Relaxed structures: ReB2

A uniaxial stress strained ReB2 along [1-100]. Positive strain is tensile. The atoms and the rest of the lattice relaxed, so that the only stress is the imposed one.

ReB2 (P63/mmc), -2% uniaxial strain along [1-100], relaxed in PBEsol (VASP):
{"group": "Cmcm", "cell": {"a": 2.91, "b": 4.915, "c": 7.478}, "sites": [["B", "8f", 0, 0.332, 0.0479], ["Re", "4c", 0, 0.3326, 0.75]]}

ReB2 (P63/mmc), -2% uniaxial strain along [1-100], relaxed in r2SCAN (VASP):
{"group": "Cmcm", "cell": {"a": 2.92, "b": 4.934, "c": 7.484}, "sites": [["B", "8f", 0, 0.3321, 0.0477], ["Re", "4c", 0, 0.3327, 0.75]]}

ReB2 (P63/mmc), -1% uniaxial strain along [1-100], relaxed in PBEsol (VASP):
{"group": "Cmcm", "cell": {"a": 2.902, "b": 4.965, "c": 7.471}, "sites": [["B", "8f", 0, 0.3327, 0.048], ["Re", "4c", 0, 0.333, 0.75]]}

ReB2 (P63/mmc), -1% uniaxial strain along [1-100], relaxed in r2SCAN (VASP):
{"group": "Cmcm", "cell": {"a": 2.913, "b": 4.985, "c": 7.478}, "sites": [["B", "8f", 0, 0.3327, 0.0478], ["Re", "4c", 0, 0.333, 0.75]]}

ReB2 (P63/mmc), +1% uniaxial strain along [1-100], relaxed in PBEsol (VASP):
{"group": "Cmcm", "cell": {"a": 2.888, "b": 5.065, "c": 7.457}, "sites": [["B", "8f", 0, 0.334, 0.5482], ["Re", "4c", 0, 0.3337, 0.25]]}

ReB2 (P63/mmc), +1% uniaxial strain along [1-100], relaxed in r2SCAN (VASP):
{"group": "Cmcm", "cell": {"a": 2.901, "b": 5.085, "c": 7.465}, "sites": [["B", "8f", 0, 0.3339, 0.5481], ["Re", "4c", 0, 0.3336, 0.25]]}

ReB2 (P63/mmc), +2% uniaxial strain along [1-100], relaxed in PBEsol (VASP):
{"group": "Cmcm", "cell": {"a": 2.882, "b": 5.115, "c": 7.449}, "sites": [["B", "8f", 0, 0.3346, 0.5484], ["Re", "4c", 0, 0.334, 0.25]]}

ReB2 (P63/mmc), +2% uniaxial strain along [1-100], relaxed in r2SCAN (VASP):
{"group": "Cmcm", "cell": {"a": 2.895, "b": 5.136, "c": 7.458}, "sites": [["B", "8f", 0, 0.3345, 0.5482], ["Re", "4c", 0, 0.3339, 0.25]]}

ReB2 (P63/mmc), +2% uniaxial strain along [1-100], other dimensions held, relaxed in PBEsol (VASP):
{"group": "Cmcm", "cell": {"a": 2.895, "b": 5.115, "c": 7.464}, "sites": [["B", "8f", 0, 0.3344, 0.5484], ["Re", "4c", 0, 0.3338, 0.25]]}

ReB2 (P63/mmc), +2% uniaxial strain along [1-100], other dimensions held, relaxed in r2SCAN (VASP):
{"group": "Cmcm", "cell": {"a": 2.907, "b": 5.136, "c": 7.471}, "sites": [["B", "8f", 0, 0.3342, 0.5482], ["Re", "4c", 0, 0.3338, 0.25]]}
